Crystal record: Zr2Mn12As7 (P-6)

The starting structure is that of Zr2Co12P7 (P-6), with Co replaced by Mn, and P replaced by As.

Method
VASP relaxed the atoms and the lattice in PBE, with PBE PAW potentials (Mn_pv, As, Zr_sv), a 520 eV cutoff, Gaussian smearing of 0.1 eV and 3×3×7 k-points along the computed cell's own vectors. The spins are collinear and spin–orbit coupling is left out, so no moment has an orbital part. An atom's moment is the part within a sphere round it, so the atoms' moments needn't add up to the cell's. In a test, such moments on V to Ni lay typically 0.2 to 0.4 μB from measured ordered moments. In a test, a search of spin orders like the one below ended with antiparallel spins for three in four known antiferromagnets, and with parallel ones for seven in eight ferromagnets.

Computing times, on virtual CPUs of a shared Intel Xeon server
Method | k-points | Work | Runs | Total CPU time
PBE (VASP) | 3×3×7 | 1 cell of 21 atoms, relaxed | 4 | 3.1 h
A total includes any relaxation, mostly from another method's geometry, and further runs for band edges, spin states, other properties or references, whose cells and meshes can differ.

The PBE formation energy is against the pure elements, each relaxed by the same method, and has no fitted corrections. In a test on known compounds, such values lay typically 0.05 eV per atom from measured enthalpies, and over 0.18 in one case of ten. It doesn't show whether the crystal is stable against other compounds.

Structure
The crystal is hexagonal, P-6 (No. 174), with a = 9.795 Å, c = 3.579 Å. These and the sites are of the conventional cell, and the computed one has 21 atoms.

Element | Site | Position | Spin moment in PBE (μB)
Mn | 3j | 0.1048, 0.3801, 0 | 2.08
Mn | 3k | 0.2369, 0.2903, 1/2 | 1.99
Mn | 3j | 0.3846, 0.2205, 0 | 2.07
Mn | 3k | 0.5282, 0.1106, 1/2 | 3.08
As | 3k | 0.2417, 0.0423, 1/2 | −0.07
As | 1e | 2/3, 1/3, 0 | −0.12
As | 3j | 0.0835, 0.6121, 0 | −0.07
Zr | 1a | 0, 0, 0 | −0.13
Zr | 1d | 1/3, 2/3, 1/2 | −0.19

Results
Property | Method and value
Net spin moment of the 21-atom cell | PBE gives 27.02 μB
Formation energy | PBE gives −0.335 eV/atom
Volume | PBE gives 14.16 Å³ per atom

In PBE the state given has parallel spins, and no gap or one of under 0.1 eV. Its spins started with sizes of 4 μB on Mn. The crystal was first relaxed from a start with parallel spins, and two other patterns of signs were then tried at that geometry. The first state is the one given. The nearest other had antiparallel spins that don't cancel, with a net moment of 23.17 μB for this cell, and lay 19 meV per atom of Mn above it. An order that wasn't tried may lie lower. The relaxation kept the symmetry of the atoms and their starting spins. Any distortions of under 0.02 Å were then averaged out.